Relaxed structures: Hf3PdCoCuAl3

In Hf3PdCoCuAl3, every Cu atom was replaced by Ni, Ag, Pt or Au. Each began in the structure of Hf3PdCoCuAl3, and the atoms and the lattice relaxed within its symmetry.

Hf3PdCoCuAl3 (P-6), relaxed in BEEF-vdW (VASP):
{"group": "P-6", "cell": {"a": 7.138, "c": 3.371}, "sites": [["Al", "3k", 0.072, 0.4109, 0.5], ["Co", "1b", 0, 0, 0.5], ["Cu", "1c", "1/3", "2/3", 0], ["Hf", "3j", 0.309, 0.2534, 0], ["Pd", "1f", "2/3", "1/3", 0.5]]}

Hf3PdCoNiAl3 (P-6), relaxed in PBEsol (VASP):
{"group": "P-6", "cell": {"a": 7.011, "c": 3.317}, "sites": [["Al", "3k", 0.0798, 0.4182, 0.5], ["Co", "1b", 0, 0, 0.5], ["Hf", "3j", 0.3113, 0.2519, 0], ["Ni", "1c", "1/3", "2/3", 0], ["Pd", "1f", "2/3", "1/3", 0.5]]}

Hf3PdCoNiAl3 (P-6), relaxed in BEEF-vdW (VASP):
{"group": "P-6", "cell": {"a": 7.107, "c": 3.351}, "sites": [["Al", "3k", 0.0791, 0.4173, 0.5], ["Co", "1b", 0, 0, 0.5], ["Hf", "3j", 0.3109, 0.253, 0], ["Ni", "1c", "1/3", "2/3", 0], ["Pd", "1f", "2/3", "1/3", 0.5]]}

Hf3PdCoAgAl3 (P-6), relaxed in PBEsol (VASP):
{"group": "P-6", "cell": {"a": 7.178, "c": 3.351}, "sites": [["Ag", "1c", "1/3", "2/3", 0], ["Al", "3k", 0.0554, 0.3959, 0.5], ["Co", "1b", 0, 0, 0.5], ["Hf", "3j", 0.3062, 0.25, 0], ["Pd", "1f", "2/3", "1/3", 0.5]]}

Hf3PdCoAgAl3 (P-6), relaxed in BEEF-vdW (VASP):
{"group": "P-6", "cell": {"a": 7.323, "c": 3.35}, "sites": [["Ag", "1c", "1/3", "2/3", 0], ["Al", "3k", 0.0512, 0.3928, 0.5], ["Co", "1b", 0, 0, 0.5], ["Hf", "3j", 0.3043, 0.2521, 0], ["Pd", "1f", "2/3", "1/3", 0.5]]}

Hf3PdCoPtAl3 (P-6), relaxed in PBEsol (VASP):
{"group": "P-6", "cell": {"a": 7.078, "c": 3.396}, "sites": [["Al", "3k", 0.065, 0.4026, 0.5], ["Co", "1b", 0, 0, 0.5], ["Hf", "3j", 0.3109, 0.2523, 0], ["Pd", "1f", "2/3", "1/3", 0.5], ["Pt", "1c", "1/3", "2/3", 0]]}

Hf3PdCoPtAl3 (P-6), relaxed in BEEF-vdW (VASP):
{"group": "P-6", "cell": {"a": 7.183, "c": 3.419}, "sites": [["Al", "3k", 0.0642, 0.4018, 0.5], ["Co", "1b", 0, 0, 0.5], ["Hf", "3j", 0.3104, 0.2532, 0], ["Pd", "1f", "2/3", "1/3", 0.5], ["Pt", "1c", "1/3", "2/3", 0]]}

Hf3PdCoAuAl3 (P-6), relaxed in PBEsol (VASP):
{"group": "P-6", "cell": {"a": 7.114, "c": 3.419}, "sites": [["Al", "3k", 0.0578, 0.3965, 0.5], ["Au", "1c", "1/3", "2/3", 0], ["Co", "1b", 0, 0, 0.5], ["Hf", "3j", 0.308, 0.2508, 0], ["Pd", "1f", "2/3", "1/3", 0.5]]}

Hf3PdCoAuAl3 (P-6), relaxed in BEEF-vdW (VASP):
{"group": "P-6", "cell": {"a": 7.24, "c": 3.43}, "sites": [["Al", "3k", 0.0552, 0.3944, 0.5], ["Au", "1c", "1/3", "2/3", 0], ["Co", "1b", 0, 0, 0.5], ["Hf", "3j", 0.3065, 0.2519, 0], ["Pd", "1f", "2/3", "1/3", 0.5]]}

Hf3PdCoAgAl3 (P-6), held on the lattice of Hf3PdCoCuAl3, relaxed in r2SCAN (VASP):
{"group": "P-6", "cell": {"a": 7.052, "c": 3.364}, "sites": [["Ag", "1c", "1/3", "2/3", 0], ["Al", "3k", 0.0595, 0.3968, 0.5], ["Co", "1b", 0, 0, 0.5], ["Hf", "3j", 0.3092, 0.2495, 0], ["Pd", "1f", "2/3", "1/3", 0.5]]}

Hf3PdCoAgAl3 (P-6), held on the lattice of Hf3PdCoCuAl3, relaxed in PBEsol (VASP):
{"group": "P-6", "cell": {"a": 7.026, "c": 3.351}, "sites": [["Ag", "1c", "1/3", "2/3", 0], ["Al", "3k", 0.0589, 0.3967, 0.5], ["Co", "1b", 0, 0, 0.5], ["Hf", "3j", 0.309, 0.2497, 0], ["Pd", "1f", "2/3", "1/3", 0.5]]}

Hf3PdCoAgAl3 (P-6), held on the lattice of Hf3PdCoCuAl3, relaxed in BEEF-vdW (VASP):
{"group": "P-6", "cell": {"a": 7.138, "c": 3.371}, "sites": [["Ag", "1c", "1/3", "2/3", 0], ["Al", "3k", 0.0566, 0.3945, 0.5], ["Co", "1b", 0, 0, 0.5], ["Hf", "3j", 0.3079, 0.2507, 0], ["Pd", "1f", "2/3", "1/3", 0.5]]}
